Relaxed structures: NaLiTaNbO6

Biaxial strain was applied to NaLiTaNbO6 in the (100) plane. Positive strain is tensile. Indices refer to the conventional cell of the ordered crystal (C2). The atoms and the rest of the lattice relaxed, so that the only stress is the imposed one.

NaLiTaNbO6 (C2), -2% biaxial strain in the (100) plane, relaxed in PBE (VASP):
{"group": "C2", "cell": {"a": 5.228, "b": 9.548, "c": 5.266, "beta": 99.53}, "sites": [["Li", "2b", 0, 0.3099, 0.5], ["Na", "2b", 0, 0.6216, 0.5], ["Nb", "2a", 0, 0.8487, 0], ["O", "4c", 0.174, 0.0074, 0.1982], ["O", "4c", 0.2464, 0.3011, 0.2255], ["O", "4c", 0.2476, 0.217, 0.771], ["Ta", "2a", 0, 0.1688, 0]]}

NaLiTaNbO6 (C2), -1% biaxial strain in the (100) plane, relaxed in PBE (VASP):
{"group": "C2", "cell": {"a": 5.203, "b": 9.646, "c": 5.32, "beta": 99.48}, "sites": [["Li", "2b", 0, 0.3087, 0.5], ["Na", "2b", 0, 0.6233, 0.5], ["Nb", "2a", 0, 0.8496, 0], ["O", "4c", 0.175, 0.0075, 0.1951], ["O", "4c", 0.2461, 0.2184, 0.7721], ["O", "4c", 0.2484, 0.2992, 0.2237], ["Ta", "2a", 0, 0.1679, 0]]}

NaLiTaNbO6 (C2), +1% biaxial strain in the (100) plane, relaxed in PBE (VASP):
{"group": "C2", "cell": {"a": 5.157, "b": 9.841, "c": 5.427, "beta": 99.48}, "sites": [["Li", "2b", 0, 0.3064, 0.5], ["Na", "2b", 0, 0.6264, 0.5], ["Nb", "2a", 0, 0.8513, 0], ["O", "4c", 0.1766, 0.0078, 0.1895], ["O", "4c", 0.2425, 0.2208, 0.7745], ["O", "4c", 0.2475, 0.7961, 0.7804], ["Ta", "2a", 0, 0.1664, 0]]}

NaLiTaNbO6 (C2), +2% biaxial strain in the (100) plane, relaxed in PBE (VASP):
{"group": "C2", "cell": {"a": 5.136, "b": 9.938, "c": 5.481, "beta": 99.56}, "sites": [["Li", "2b", 0, 0.3055, 0.5], ["Na", "2b", 0, 0.6278, 0.5], ["Nb", "2a", 0, 0.852, 0], ["O", "4c", 0.1774, 0.0079, 0.187], ["O", "4c", 0.2404, 0.2217, 0.7757], ["O", "4c", 0.2453, 0.7948, 0.7825], ["Ta", "2a", 0, 0.1657, 0]]}

NaLiTaNbO6 (C2), +2% biaxial strain in the (100) plane, other dimensions held, relaxed in PBE (VASP):
{"group": "C2", "cell": {"a": 5.182, "b": 9.938, "c": 5.481, "beta": 99.64}, "sites": [["Li", "2b", 0, 0.3051, 0.5], ["Na", "2b", 0, 0.6287, 0.5], ["Nb", "2a", 0, 0.8516, 0], ["O", "4c", 0.1752, 0.0079, 0.1868], ["O", "4c", 0.2384, 0.2224, 0.7755], ["O", "4c", 0.2434, 0.7939, 0.7827], ["Ta", "2a", 0, 0.1662, 0]]}
